W2Se3Te (P-3m1)

This crystal was derived from Mo2Se3Te (P-3m1; itself made from MoSe2 by substitution) by replacing Mo by W.

We optimised the atoms and lattice with plane-wave PBE+D3(BJ) in our DFT code, keeping the symmetry. We then ran the hybrid HSE06@PBE (GPAW) on the result.

Computing times, on virtual CPUs of a shared Intel Xeon (Granite Rapids) server
Method | k-points | One run
PBE+D3(BJ) (our DFT code) | 11×11×1 | not given
rSCAN (GPAW) | 11×11×1 | 3.4 min on 6 CPUs
HSE06@PBE (GPAW) | 6×6×1 | 2.9 min on 4 CPUs
One run is the wall time to compute the 12-atom cell from scratch, at fixed geometry with those k-points, plus any analysis of its bands, orbitals and charges, which differs between methods.

Spin-orbit coupling is left out of the properties listed below, though the crystal holds Te and W. In PBE+D3(BJ), the conduction edge lies off the points of symmetry and was only roughly located, which at times puts the electron mass 10% or more off.

Trigonal, P-3m1 (No. 164), with a = 3.332 Å, c = 26.071 Å
Se 2d (1/3, 2/3, 0.4424), 2d (2/3, 1/3, 0.1858), 2d (2/3, 1/3, 0.0581)
W 2d (2/3, 1/3, 0.3790), 2d (1/3, 2/3, 0.1219)
Te 2d (1/3, 2/3, 0.3058)

Property | Method and value
Band gap (eV) | PBE+D3(BJ) gives 0.45, HSE06@PBE gives 0.90
Formation energy (eV/atom) | PBE+D3(BJ) gives −0.416
Volume per atom (Å³) | PBE+D3(BJ) gives 20.89
Bulk modulus (GPa) | PBE+D3(BJ) gives 56
Harmonic-mean electron mass (m_e) | PBE+D3(BJ) gives 0.492
Harmonic-mean hole mass (m_e) | PBE+D3(BJ) gives 1.35
Shear modulus (GPa) | PBE+D3(BJ) gives 44
Highest TO phonon at Γ (cm⁻¹) | PBE+D3(BJ) gives 300

In PBE+D3(BJ) the gap is indirect; the valence edge is mainly W d and Se p; the conduction edge is mainly W d.

At 0 K, PBE+D3(BJ) finds no imaginary vibration at the zone centre.